Relaxed structures: CdSb4

Films of CdSb4 with (001) faces were cut to different thicknesses. Each has the bulk's composition, and bare surfaces. The in-plane lattice was held at the bulk's, and all atoms relaxed.

The (001) surface of CdSb4 (P21/c), 4.5 Å film, relaxed in PBE (VASP):
5
Lattice="6.2226 0 0 0 6.0276 0 0 0 17.289" pbc="T T F"
Sb 2.099 3.164 6.903
Sb 3.822 1.1 8.032
Cd 6.175 3.014 8.644
Sb 2.306 4.927 9.256
Sb 4.03 2.863 10.386

The (001) surface of CdSb4 (P21/c), 9.1 Å film, relaxed in PBE (VASP):
10
Lattice="6.2226 0 0 0 6.0276 0 0 0 21.8149" pbc="T T F"
Sb 3.888 0.98 7.379
Sb 2.192 3.241 7.381
Cd 6.152 2.107 8.641
Sb 3.041 5.125 9.441
Sb 1.001 0.602 10.908
Sb 5.08 3.616 10.906
Sb 3.04 2.111 12.374
Cd 6.152 5.121 13.174
Sb 3.89 0.227 14.434
Sb 2.194 3.994 14.435

The (001) surface of CdSb4 (P21/c), 18.1 Å film, relaxed in PBE (VASP):
20
Lattice="6.2226 0 0 0 6.0276 0 0 0 30.8667" pbc="T T F"
Sb 3.401 3.432 7.44
Sb 5.372 1.432 7.494
Cd 1.337 2.346 9.112
Sb 4.341 5.427 9.291
Sb 2.36 0.474 11.036
Sb 6.172 4.127 11.115
Sb 4.432 2.032 12.313
Cd 5.961 5.8 13.501
Sb 2.546 3.64 13.801
Sb 1.403 1.427 15.239
Sb 4.584 4.441 15.627
Sb 3.441 0.626 17.065
Cd 0.026 2.786 17.366
Sb 1.555 5.046 18.553
Sb 6.038 1.114 19.751
Sb 3.627 3.488 19.83
Sb 1.646 2.413 21.576
Cd 4.649 5.359 21.755
Sb 2.586 0.419 23.427
Sb 0.615 4.446 23.373
